Crystal record: Fe2PtPdNi4 (Amm2)

The starting structure is that of Ni3Fe (Pm-3m), with 1/6 of the Ni replaced by Pd and 1/6 of the Ni replaced by Pt in one ordered arrangement.

The geometry is from PBEsol (VASP, 450 eV cutoff) under symmetry constraints. Values from the machine-learned potential PET-OMat-S follow a separate relaxation.

Computing times, on virtual CPUs of a shared Intel Xeon server
Method | k-points | One run
PBEsol (VASP) | 11×8×8 | 2.1 min on 8 CPUs
PET-OMat-S | n/a | under 1 s on 1 CPU
One run is the wall time to compute the 8-atom cell from scratch, at fixed geometry with those k-points, plus any analysis of its bands, orbitals and charges, which differs between methods.

The density of states is a broadened average over interpolated bands, and can be 20% or more from the value at the Fermi level itself. Bulk Fe2PtPdNi4 was computed with parallel spins. At its relaxed geometry under PBEsol, one antiparallel start ends about 40 meV per magnetic atom higher, and no other order was tried. The k-mesh alone can make changes of about 3% in the density of states, so its trend here is hardly resolved.

Property | PBEsol | PET-OMat-S
Formation energy (eV/atom) | −0.085 | −0.105
Spin moment per atom (μB) | 1.15 | n/a
Volume per atom (Å³) | 11.89 | 12.38
Bulk modulus (GPa) | n/a | 166
Density of states at E_F (states/eV per atom) | 0.83 | n/a

It has no band gap in PBEsol, and the states at the Fermi level are mainly Ni d and Fe d.

At 0 K, PET-OMat-S finds no imaginary vibration in a supercell of 64 atoms.

The crystal is orthorhombic (Amm2). Its primitive cell in extended XYZ format, in Å:
8
Lattice="0 3.6107 0 3.6477 0 3.6113 3.6477 0 -3.6113" pbc="T T T"
Fe 5.505 0 -1.753
Fe 5.505 0 1.753
Ni 7.228 0 0
Ni 3.621 1.805 -1.836
Ni 3.621 1.805 1.836
Ni 5.529 1.805 0
Pd 1.751 1.805 0
Pt 3.716 0 0